Crystal record: Ti3WRu2 (P4/mmm)

Ti3WRu2 was derived from Ti3WAl2 (P4/mmm) by replacing Al by Ru.

We optimised the atoms and lattice with plane-wave r2SCAN, keeping the symmetry. For comparison we relaxed it with the hybrid HSE06.

Computing times, on virtual CPUs of a shared AMD EPYC server
Method | k-points | One run
r2SCAN | 12×12×4 | 41 s on 1 CPU
r2SCAN+SOC | 12×12×4 | 95 s on 1 CPU
HSE06 | 10×10×3 | 75 s on 4 CPUs
HISS | 10×10×3 | 71 s on 4 CPUs
One run is the wall time to compute the 6-atom cell from scratch, at fixed geometry with those k-points, plus any analysis of its bands, orbitals and charges, which differs between methods.

The plasma energy is the unscreened one, from the bands' slopes on the Fermi surface, which was sampled on a fine grid of its own, and not on the k-mesh. It is not the plasmon's energy, which is shifted by transitions between bands. Among metals that have been measured, Drude fits to optical data mostly come within 10% of such values for simple and noble metals. They are up to about 40% lower for transition metals and their compounds, and lower still for strongly correlated ones. The mean over directions is a root mean square. Spin-orbit coupling can matter with W: in tests on metals with 5d elements, it lowered the plasma energy by 5% typically and 17% at most. The resistivity is only the part that phonons cause in a perfect, ordered crystal, by the Boltzmann equation with harmonic phonons and no thermal expansion. In tests, half of 74 compounds measured 1.1 to 2 times r2SCAN's value, or 1.2 to 2.1 times PBEsol's, in part from their defects. A quarter measured more, carbides often several times as much, and a few about a third less than was computed. Spin-orbit coupling is left out, and can matter with W: in tests with Ta, W, Re, Ir and Pt, leaving it out put the resistivity 4 to 36% low. The mean over directions is the inverse of the mean conductivity, and is near a polycrystal's value. HSE06 tends to make a metal's bands too wide and its moments too large, so a GGA is often nearer to measurement.

The crystal is tetragonal, P4/mmm (No. 123), with a = 3.080 Å, c = 9.427 Å. Its sites are Ru 2h (1/2, 1/2, 0.162); Ti 1a (0, 0, 0), 2g (0, 0, 0.325); W 1d (1/2, 1/2, 1/2).

Property | r2SCAN | HSE06
Formation energy (eV/atom) | −0.542 | −0.626
Volume per atom (Å³) | 14.90 | 14.78
Resistivity from phonons at 300 K (mean over directions), in μΩ cm | 11.2 | n/a
Drude plasma energy (mean over directions), in eV | 5.60 | n/a

It has no band gap in r2SCAN, and the states at the Fermi level are mainly Ti d and W d. It has none in HSE06 or HISS either.

At 0 K, r2SCAN finds no imaginary vibration in a supercell of 192 atoms.